Relaxed structures: Al2Cu

One point defect at a time was put into Al2Cu: Al vacancy; Al interstitial; N interstitial. The perfect cell has 24 atoms. Its lattice was held, and the atoms relaxed.

A neutral Al vacancy in Al2Cu (Fm-3m), 24-atom cell, relaxed in PBEsol (VASP):
{"group": "F-43m", "cell": {"a": 11.46}, "sites": [["Al", "4a", 0, 0, 0], ["Al", "4c", 0.25, 0.25, 0.25], ["Al", "4d", 0.25, 0.25, 0.75], ["Al", "24f", 0, 0, 0.2529], ["Al", "24g", 0.001, 0.25, 0.75], ["Cu", "16e", 0.1249, 0.1249, 0.8751], ["Cu", "16e", 0.1262, 0.1262, 0.3738]]}

A neutral Al interstitial in Al2Cu (Fm-3m), 24-atom cell, relaxed in PBEsol (VASP):
{"group": "Fm-3m", "cell": {"a": 11.46}, "sites": [["Al", "4a", 0, 0, 0], ["Al", "32f", 0.1235, 0.1235, 0.3765], ["Al", "32f", 0.1318, 0.1318, 0.1318], ["Cu", "8c", 0.25, 0.25, 0.25], ["Cu", "24e", 0, 0, 0.2457]]}

A neutral N interstitial in Al2Cu (Fm-3m), 24-atom cell, relaxed in PBEsol (VASP):
{"group": "I4mm", "cell": {"a": 8.103, "c": 11.46}, "sites": [["Al", "8d", 0, 0.2442, 0.1247], ["Al", "8d", 0, 0.2484, 0.8782], ["Al", "8d", 0, 0.2493, 0.6298], ["Al", "8d", 0, 0.2589, 0.3849], ["Cu", "2a", 0, 0, 0.2853], ["Cu", "2a", 0, 0, 0.7545], ["Cu", "4b", 0, 0.5, 0.2524], ["Cu", "8c", 0.2486, 0.2486, 0.5044], ["N", "2a", 0, 0, 0.1171]]}
